Relaxed structures: Sn2Si3Ge5

One point defect at a time was put into Sn2Si3Ge5: Si vacancy (site 2 of 2); Sn vacancy; Ge interstitial. The perfect cell has 30 atoms. Its lattice was held, and the atoms relaxed.

A neutral Si vacancy (site 2 of 2) in Sn2Si3Ge5 (C2), 30-atom cell, relaxed in PBEsol:
29
Lattice="6.4293 0 6.4001 6.4559 0 -6.4268 0.0133 8.6403 -6.4135" pbc="T T T"
Si 6.431 8.624 -12.773
Ge 5.819 7.505 -10.644
Ge 6.992 4.439 -8.369
Ge 4.794 7.528 -7.534
Si 6.37 5.857 -6.485
Ge 8.241 1.442 -5.717
Ge 8.209 7.209 -5.694
Sn 3.947 8.594 -5.199
Sn 10.354 5.787 -5.088
Sn 3.872 2.797 -4.974
Ge 5.902 4.446 -4.511
Si 7.636 2.853 -3.849
Si 1.152 5.817 -3.836
Ge 9.628 4.087 -3.183
Ge 3.221 6.946 -3.24
Ge 3.58 0.862 -3.083
Si 11.647 2.891 -2.596
Si 5.221 5.748 -2.581
Ge 6.744 1.373 -2.069
Ge 6.971 7.306 -1.939
Sn 8.946 0.033 -1.366
Sn 2.588 2.791 -1.422
Sn 9.099 5.841 -1.269
Ge 11.094 1.46 -0.724
Ge 4.658 4.299 -0.723
Si 6.464 2.835 -0.074
Ge 8.218 4.325 0.737
Ge 5.949 1.554 1.949
Si 7.752 0.035 2.611

A neutral Sn vacancy in Sn2Si3Ge5 (C2), 30-atom cell, relaxed in PBEsol:
29
Lattice="6.4293 0 6.4001 6.4559 0 -6.4268 0.0133 8.6403 -6.4135" pbc="T T T"
Ge 5.902 7.304 -10.795
Si 5.156 8.615 -8.83
Ge 6.979 4.422 -8.381
Sn 9.079 8.611 -7.909
Ge 4.594 7.441 -6.651
Si 6.536 0.032 -6.352
Si 6.401 5.796 -6.429
Ge 8.265 7.183 -5.783
Sn 3.891 2.897 -5.103
Sn 10.349 5.723 -5.12
Ge 5.974 4.421 -4.485
Si 7.719 2.816 -3.883
Si 1.285 5.806 -3.83
Ge 3.32 7.208 -3.706
Ge 3.187 1.201 -3.2
Ge 9.667 4.083 -3.161
Si 11.666 2.805 -2.692
Si 5.174 5.85 -2.69
Ge 6.961 1.546 -1.978
Ge 6.97 7.323 -1.965
Sn 2.51 2.773 -1.187
Sn 9.061 5.85 -1.249
Ge 4.604 4.358 -0.831
Ge 11.157 1.448 -0.749
Si 6.381 2.888 -0.059
Ge 8.163 4.321 0.728
Ge 2.105 1.162 0.931
Ge 5.708 1.393 1.761
Si 7.611 0.01 2.482

A neutral Ge interstitial in Sn2Si3Ge5 (C2), 30-atom cell, relaxed in PBEsol:
31
Lattice="6.4293 0 6.4001 6.4559 0 -6.4268 0.0133 8.6403 -6.4135" pbc="T T T"
Ge 5.876 7.402 -10.811
Ge 6.916 4.518 -8.276
Ge 4.617 7.343 -7.079
Si 6.443 0.069 -6.404
Si 6.394 5.898 -6.378
Ge 8.224 1.563 -5.679
Ge 2.018 7.215 -5.735
Ge 8.194 7.304 -5.709
Sn 10.311 5.865 -5.163
Sn 3.914 2.944 -5.11
Ge 5.901 4.534 -4.474
Si 7.623 2.985 -3.858
Si 1.173 5.766 -3.774
Ge 9.726 4.02 -3.401
Ge 3.228 1.286 -3.198
Ge 3.184 7.015 -3.176
Si 11.686 2.948 -2.574
Si 5.19 5.837 -2.614
Si 5.197 0.121 -2.519
Ge 6.948 1.667 -1.973
Ge 6.913 7.406 -2.018
Sn 9.025 5.759 -1.588
Sn 8.954 0.106 -1.334
Sn 2.537 2.978 -1.324
Ge 11.093 1.502 -0.77
Ge 4.641 4.433 -0.765
Si 6.437 3.034 -0.069
Ge 8.241 4.403 0.681
Sn 4.04 0.288 1.482
Ge 6.135 1.794 1.966
Si 7.706 0.088 2.55
